Relaxed structures: Zr3TiS8

In a sheet of Zr3TiS8, one S atom in 24 (next to 1 Ti and 2 Zr) was replaced by P or As. All runs used one cell of 36 atoms, in which the atoms and the in-plane lattice relaxed.

A sheet of Zr3TiS8, relaxed in r2SCAN:
36
Lattice="-10.893 6.2891 0 0 -12.5781 0 0 0 15.9538" pbc="T T F"
S 0 -10.482 6.518
S -3.631 -4.193 6.518
S -7.262 2.096 6.518
S -9.006 -7.296 6.562
S -5.518 -7.296 6.562
S -1.744 -7.296 6.562
S -7.262 -4.275 6.562
S 0 -4.275 6.562
S -9.149 -1.007 6.562
S -5.375 -1.007 6.562
S -1.887 -1.007 6.562
S -3.631 2.014 6.562
Zr -1.815 -9.434 7.977
Ti -7.262 -6.289 7.977
Zr -3.631 -6.289 7.977
Ti 0 -6.289 7.977
Zr -9.077 -3.145 7.977
Zr -5.446 -3.145 7.977
Zr -1.815 -3.145 7.977
Zr -7.262 0 7.977
Ti -3.631 0 7.977
Zr 0 0 7.977
Zr -9.077 3.145 7.977
Zr -5.446 3.145 7.977
S -3.631 -8.385 9.436
S -7.262 -8.303 9.392
S 0 -8.303 9.392
S -9.006 -5.282 9.392
S -5.518 -5.282 9.392
S -1.744 -5.282 9.392
S -7.262 -2.096 9.436
S 0 -2.096 9.436
S -3.631 -2.014 9.392
S -9.149 1.007 9.392
S -5.375 1.007 9.392
S -1.887 1.007 9.392

A sheet of Zr3TiS8, relaxed in PBEsol:
36
Lattice="-10.7125 6.1849 0 0 -12.3697 0 0 0 15.9538" pbc="T T F"
S 0 -10.308 6.503
S -3.571 -4.123 6.503
S -7.142 2.062 6.503
S -8.854 -7.174 6.55
S -5.429 -7.174 6.55
S -1.713 -7.174 6.55
S -7.142 -4.207 6.55
S 0 -4.207 6.55
S -9 -0.989 6.55
S -5.283 -0.989 6.55
S -1.858 -0.989 6.55
S -3.571 1.977 6.55
Zr -1.785 -9.277 7.977
Ti -7.142 -6.185 7.977
Zr -3.571 -6.185 7.977
Ti 0 -6.185 7.977
Zr -8.927 -3.092 7.977
Zr -5.356 -3.092 7.977
Zr -1.785 -3.092 7.977
Zr -7.142 0 7.977
Ti -3.571 0 7.977
Zr 0 0 7.977
Zr -8.927 3.092 7.977
Zr -5.356 3.092 7.977
S -7.142 -8.162 9.403
S 0 -8.162 9.403
S -8.854 -5.196 9.403
S -5.429 -5.196 9.403
S -1.713 -5.196 9.403
S -3.571 -1.978 9.403
S -9 0.989 9.403
S -5.283 0.989 9.403
S -1.858 0.989 9.403
S -3.571 -8.246 9.451
S -7.142 -2.062 9.451
S 0 -2.062 9.451

P substituting for S (next to 1 Ti and 2 Zr) in a sheet of Zr3TiS8, 1 in 24, relaxed in r2SCAN:
36
Lattice="-10.8622 6.2713 0 -0.0006 -12.5435 0 0 0 15.9538" pbc="T T F"
S -0.015 -10.444 6.499
S -8.984 -7.296 6.542
S -5.483 -7.288 6.529
S -7.227 -4.251 6.542
S -3.615 -4.169 6.509
S -7.249 2.079 6.509
S -1.73 -7.278 6.553
S -0.004 -4.263 6.561
S -9.122 -0.995 6.555
S -5.362 -1.002 6.561
S -1.889 -1.01 6.555
S -3.614 2.001 6.553
Zr -5.438 -9.386 7.948
Zr -3.643 -6.278 7.948
Zr -1.806 -9.411 7.988
Zr -10.836 -6.264 7.965
Ti -0.001 -6.279 7.977
Ti -7.31 -6.233 8.01
Zr -9.046 -3.163 7.965
Zr -5.431 -3.141 7.983
Zr -1.805 -3.136 7.994
Zr -7.239 -0.005 7.994
Ti -3.615 0.005 7.977
Zr -9.048 3.138 7.983
S -3.629 -8.358 9.431
S -7.245 -8.295 9.399
S -0.002 -8.279 9.397
S -5.491 -5.258 9.399
S -1.745 -5.276 9.393
S -7.241 -2.099 9.449
S -3.62 -2.004 9.402
S -9.126 1.001 9.402
S -5.356 1.013 9.393
S -1.884 1.004 9.397
S -10.855 4.184 9.449
P -8.963 -5.278 9.456

P substituting for S (next to 1 Ti and 2 Zr) in a sheet of Zr3TiS8, 1 in 24, relaxed in PBEsol:
36
Lattice="-10.6715 6.1612 0 -0.0005 -12.3234 0 0 0 15.9538" pbc="T T F"
S -0.018 -10.259 6.476
S -8.82 -7.17 6.527
S -5.403 -7.15 6.524
S -1.702 -7.146 6.539
S -7.095 -4.181 6.527
S -0.005 -4.191 6.547
S -3.548 -4.097 6.495
S -8.964 -0.979 6.54
S -5.266 -0.982 6.547
S -1.856 -0.99 6.54
S -7.119 2.04 6.495
S -3.556 1.965 6.539
Zr -5.347 -9.224 7.958
Zr -1.775 -9.245 7.981
Zr -10.646 -6.153 7.962
Zr -3.579 -6.162 7.958
Ti -0.001 -6.174 7.973
Ti -7.167 -6.132 8.005
Zr -8.888 -3.108 7.962
Zr -5.335 -3.082 7.981
Zr -1.772 -3.079 7.996
Zr -7.113 -0.007 7.996
Ti -3.547 0.006 7.973
Zr -8.891 3.081 7.981
S -3.564 -8.212 9.45
S -7.121 -8.146 9.418
S -0.002 -8.133 9.409
S -5.4 -5.164 9.418
S -1.711 -5.185 9.41
S -3.555 -1.963 9.415
S -8.971 0.979 9.415
S -5.259 0.993 9.41
S -1.851 0.987 9.409
P -8.805 -5.186 9.461
S -7.115 -2.068 9.467
S -10.66 4.114 9.467

As substituting for S (next to 1 Ti and 2 Zr) in a sheet of Zr3TiS8, 1 in 24, relaxed in r2SCAN:
36
Lattice="-10.8704 6.276 0 -0.0014 -12.5544 0 0 0 15.9538" pbc="T T F"
S -0.019 -10.452 6.489
S -8.988 -7.298 6.537
S -5.479 -7.3 6.532
S -7.234 -4.261 6.537
S -3.618 -4.177 6.515
S -9.128 -0.984 6.548
S -1.901 -1.019 6.548
S -7.251 2.082 6.515
S -1.734 -7.285 6.56
S -0.005 -4.267 6.564
S -5.367 -1.002 6.564
S -3.618 2.004 6.56
Zr -9.056 -3.14 7.92
Zr -10.868 6.274 7.92
Zr -5.442 -9.399 7.958
Zr -1.81 -9.418 7.996
Ti -7.288 -6.255 7.967
Zr -3.642 -6.282 7.958
Ti -0.007 -6.282 7.978
Zr -5.433 -3.141 7.983
Zr -1.808 -3.143 7.997
Zr -7.242 -0.002 7.997
Ti -3.623 0.008 7.978
Zr -9.056 3.136 7.983
S -3.631 -8.366 9.436
S -7.256 -8.295 9.394
S -5.506 -5.262 9.394
S -1.743 -5.281 9.398
S -7.256 -2.109 9.436
S -10.863 -2.017 9.39
S -3.624 -2.008 9.4
S -9.133 1.003 9.4
S -5.358 1.01 9.398
S -1.874 1.001 9.39
S -10.861 4.199 9.436
As -8.97 -5.284 9.594

As substituting for S (next to 1 Ti and 2 Zr) in a sheet of Zr3TiS8, 1 in 24, relaxed in PBEsol:
36
Lattice="-10.6762 6.1639 0 -0.0018 -12.331 0 0 0 15.9538" pbc="T T F"
S -0.029 -10.26 6.457
S -8.82 -7.177 6.514
S -5.391 -7.164 6.528
S -1.708 -7.149 6.549
S -7.094 -4.188 6.514
S -3.547 -4.105 6.504
S -8.966 -0.963 6.531
S -1.871 -1.002 6.531
S -7.117 2.04 6.504
S -3.561 1.969 6.549
S -0.008 -4.193 6.551
S -5.271 -0.981 6.551
Zr -10.673 -6.167 7.905
Zr -8.896 -3.088 7.905
Zr -1.778 -9.25 7.992
Zr -5.35 -9.234 7.975
Zr -3.578 -6.164 7.975
Ti -0.005 -6.177 7.972
Ti -7.148 -6.15 7.953
Zr -5.335 -3.082 7.983
Zr -1.773 -3.086 8.006
Zr -7.112 -0.005 8.006
Ti -3.551 0.009 7.972
Zr -8.896 3.077 7.983
S -7.135 -8.136 9.413
S -5.421 -5.168 9.413
S -1.708 -5.188 9.42
S -10.665 -1.986 9.401
S -3.559 -1.965 9.416
S -8.976 0.981 9.416
S -5.259 0.989 9.42
S -1.835 0.981 9.401
S -3.564 -8.219 9.46
S -7.134 -2.085 9.453
S -10.66 4.137 9.453
As -8.813 -5.188 9.592
